Computed properties of Nb3Al2 (P4/mbm)

The starting structure is a calculated one from the Alexandria database (agm002133515).

Structure relaxed by r2SCAN in our DFT code. Also run on that structure: the hybrid HSE06 (our DFT code). Relaxed separately: PBEsol (our DFT code) and the machine-learned potential PET-MAD-S 1.6.

Computing times, on virtual CPUs of a shared Intel Xeon server
Method | k-points | One run
r2SCAN (our DFT code) | 5×5×9 | 50 s on 1 CPU
r2SCAN (VASP) | 5×5×9 | not given
PBEsol (our DFT code) | 5×5×9 | 23 s on 1 CPU
mBEEF (VASP) | 5×5×9 | not given
r2SCAN+SOC (our DFT code) | 5×5×9 | 1.8 min on 1 CPU
HSE06 (our DFT code) | 5×5×9 | 59 s on 6 CPUs
HSE12s (our DFT code) | 5×5×9 | 60 s on 6 CPUs
PET-MAD-S 1.6 | n/a | under 1 s on 1 CPU
One run is the wall time to compute the 10-atom cell from scratch, at fixed geometry with those k-points, plus any analysis of its bands, orbitals and charges, which differs between methods.

HSE06 tends to make a metal's bands too wide and its moments too large, so a GGA is often nearer to measurement. The density of states is a broadened average over interpolated bands, and can be 20% or more from the value at the Fermi level itself.

Tetragonal, P4/mbm (No. 127), with a = 6.999 Å, c = 3.493 Å
Al 4g (0.126, 0.374, 0)
Nb 2a (0, 0, 0), 4h (0.325, 0.175, 1/2)

Formation energy (eV/atom): r2SCAN gives −0.339, PBEsol gives −0.256, PET-MAD-S 1.6 gives −0.323
Volume per atom (Å³): r2SCAN gives 17.11, PBEsol gives 16.80, PET-MAD-S 1.6 gives 17.10
Bulk modulus (GPa): PBEsol gives 167, PET-MAD-S 1.6 gives 146
Density of states at E_F (states/eV per atom): r2SCAN gives 0.37, HSE06 gives 0.30, PBEsol gives 0.40
Shear modulus (GPa): PBEsol gives 102, PET-MAD-S 1.6 gives 92
Debye temperature from elasticity (K): PBEsol gives 507, PET-MAD-S 1.6 gives 483
Highest phonon at Γ (cm⁻¹): PBEsol gives 476, PET-MAD-S 1.6 gives 486

It has no band gap in r2SCAN, and the states at the Fermi level are mainly Nb d. It has none in HSE06 or HSE12s either.

At 0 K, PBEsol finds no imaginary vibration at the zone centre.